Crystal record: In4Bi2SeS7 (Cm)

In4Bi2SeS7 was modelled from In2BiS4 (Imma) by replacing 12.5% of the S by Se in an ordered pattern.

We optimised the atoms and lattice with plane-wave r2SCAN in VASP, keeping the symmetry. For comparison we relaxed it with PBEsol (VASP) and the machine-learned potential SevenNet-0.

Computing times, on virtual CPUs of a shared Intel Xeon server
Method | k-points | One run
r2SCAN (VASP) | 6×6×6 | not given
r2SCAN (GPAW) | 6×6×6 | 14 min on 8 CPUs
PBEsol (VASP) | 6×6×6 | not given
SevenNet-0 | n/a | under 1 s on 1 CPU
One run is the wall time to compute the 14-atom cell from scratch, at fixed geometry with those k-points, plus any analysis of its bands, orbitals and charges, which differs between methods.

The formation energy's elemental references include the S8 molecule. The density of states is a broadened average over interpolated bands, and can be 20% or more from the value at the Fermi level itself.

The crystal is monoclinic, Cm (No. 8), with a = 14.000 Å, b = 7.976 Å, c = 8.157 Å, β = 125.5°. Its sites are Se 2a (0.2529, 0, 0.735); S 2a (0.7483, 0, 0.271), 2a (0.2493, 0, 0.275), 2a (0.7518, 0, 0.724), 4b (0.0119, 0.247, 0.262), 4b (0.4873, 0.255, 0.736); In 4b (0.2492, 0.255, 0.495), 2a (0.6305, 0, 0.878), 2a (0.3754, 0, 0.140); Bi 2a (0.9981, 0, 0.500), 2a (0.9971, 0, 0.992).

At 0 K, SevenNet-0 finds no imaginary vibration at the zone centre.

Property | r2SCAN | PBEsol | SevenNet-0
Formation energy (eV/atom) | −0.536 | −0.429 | −0.453
Volume per atom (Å³) | 26.48 | 25.97 | 27.19
Bulk modulus (GPa) | n/a | n/a | 49
Density of states within 0.4 eV of E_F (states/eV per atom) | 0.26 | 0.26 | n/a

It has no band gap in r2SCAN, and the states at the Fermi level are mainly In s and S p.